Relaxed structures: C7H8N4Te

Hydrostatic pressure was applied to C7H8N4Te. The atoms and the lattice relaxed at each pressure.

C7H8N4Te (P21), at 3 GPa, relaxed in HSE06+D3 (VASP):
{"group": "P2_1", "cell": {"a": 3.932, "b": 5.761, "c": 16.313, "beta": 95.85}, "sites": [["C", "2a", 0.0119, 0.7237, 0.2739], ["C", "2a", 0.0669, 0.9217, 0.2265], ["C", "2a", 0.1652, 0.7157, 0.3553], ["C", "2a", 0.175, 0.4921, 0.9923], ["C", "2a", 0.2118, 0.5764, 0.9064], ["C", "2a", 0.2213, 0.089, 0.7778], ["C", "2a", 0.4237, 0.0789, 0.3239], ["H", "2a", 0.0465, 0.7233, 0.8887], ["H", "2a", 0.0924, 0.9686, 0.9979], ["H", "2a", 0.2894, 0.6119, 0.0387], ["H", "2a", 0.3054, 0.3269, 0.0021], ["H", "2a", 0.3356, 0.9234, 0.7668], ["H", "2a", 0.3914, 0.7068, 0.6508], ["H", "2a", 0.4723, 0.6322, 0.8996], ["H", "2a", 0.4953, 0.912, 0.4335], ["N", "2a", 0.1273, 0.3985, 0.8453], ["N", "2a", 0.2767, 0.1, 0.2491], ["N", "2a", 0.3028, 0.1961, 0.8482], ["N", "2a", 0.3722, 0.9003, 0.3751], ["Te", "2a", 0.0731, 0.465, 0.4393]]}

C7H8N4Te (P21), at 3 GPa, relaxed in rVV10 (our DFT code):
{"group": "P2_1", "cell": {"a": 3.844, "b": 5.797, "c": 16.476, "beta": 94.75}, "sites": [["C", "2a", 0.0202, 0.7226, 0.2726], ["C", "2a", 0.0731, 0.9213, 0.2248], ["C", "2a", 0.1713, 0.7186, 0.3536], ["C", "2a", 0.1738, 0.4905, 0.9934], ["C", "2a", 0.2094, 0.0831, 0.7784], ["C", "2a", 0.2122, 0.5737, 0.9073], ["C", "2a", 0.4302, 0.0863, 0.3212], ["H", "2a", 0.0442, 0.7217, 0.8903], ["H", "2a", 0.101, 0.9687, 0.9956], ["H", "2a", 0.2926, 0.6102, 0.0389], ["H", "2a", 0.3055, 0.3245, 0.0026], ["H", "2a", 0.321, 0.9155, 0.7673], ["H", "2a", 0.3826, 0.7157, 0.6545], ["H", "2a", 0.4809, 0.6274, 0.8989], ["H", "2a", 0.4986, 0.9225, 0.4315], ["N", "2a", 0.1202, 0.3948, 0.8468], ["N", "2a", 0.2826, 0.1036, 0.2464], ["N", "2a", 0.2957, 0.1876, 0.8493], ["N", "2a", 0.378, 0.9076, 0.3731], ["Te", "2a", 0.0783, 0.4668, 0.4392]]}
